Crystal record: Ba4ZnHgO6 (Cc)

This crystal was derived from Ba2ZnO3 (C2/c) by replacing 50% of the Zn by Hg in an ordered pattern.

Method
The geometry is from HSE06 (VASP, 520 eV cutoff) under symmetry constraints. Values from r2SCAN (VASP), the machine-learned potential MACE-MPA-0 and PBEsol (VASP) follow a separate relaxation.

Computing times, on virtual CPUs of a shared Intel Xeon server
Method | k-points | One run
HSE06 (VASP) | 2×2×1 | 6.2 min on 16 CPUs
PBEsol (VASP) | 4×4×2 | 3.4 min on 8 CPUs
r2SCAN (VASP) | 4×4×2 | 7.6 min on 16 CPUs
MACE-MPA-0 | n/a | under 1 s on 1 CPU
One run is the wall time to compute the 24-atom cell from scratch, at fixed geometry with those k-points, plus any analysis of its bands, orbitals and charges, which differs between methods. Semilocal runs correct the energies, forces and stresses of HSE06 (VASP) for a coarse k-mesh, and a single run's time leaves them out.

Spin-orbit coupling is left out of the properties listed below, though the crystal holds Hg. The HSE06 k-mesh is coarse, which can put its gap about 0.1 eV off.

Structure
The crystal is monoclinic, Cc (No. 9), with a = 6.053 Å, b = 11.613 Å, c = 12.682 Å, β = 94.0°. Its sites are O 4a (0.482, 0.4880, 0.2531), 4a (0.008, 0.6119, 0.2609), 4a (0.324, 0.1882, 0.6223), 4a (0.158, 0.3336, 0.3668), 4a (0.291, 0.5979, 0.4678), 4a (0.204, 0.1078, 0.0262); Hg 4a (0.304, 0.0098, 0.6645); Zn 4a (0.225, 0.4989, 0.3401); Ba 4a (0.269, 0.2941, 0.1520), 4a (0.232, 0.2078, 0.8507), 4a (0.281, 0.6008, 0.0741), 4a (0.221, 0.1063, 0.4214). Hg has 4 O at 2.14 to 2.32 Å.

Stability
Its HSE06 energy of mixing from Ba2ZnO3 and Ba2HgO3 in the C2/c structure is +9 meV/atom.

Properties
Method | Band gap (eV) | Formation energy (eV/atom) | Volume per atom (Å³) | Harmonic-mean electron mass (m_e)
HSE06 | 3.28 | −2.081 | 18.53 | n/a
r2SCAN | 2.29 | −2.260 | 18.43 | 0.507
MACE-MPA-0 | n/a | −2.103 | 19.61 | n/a
PBEsol | 1.90 | −2.124 | 17.94 | 0.456

In HSE06 the gap is direct; the valence edge is mainly O p.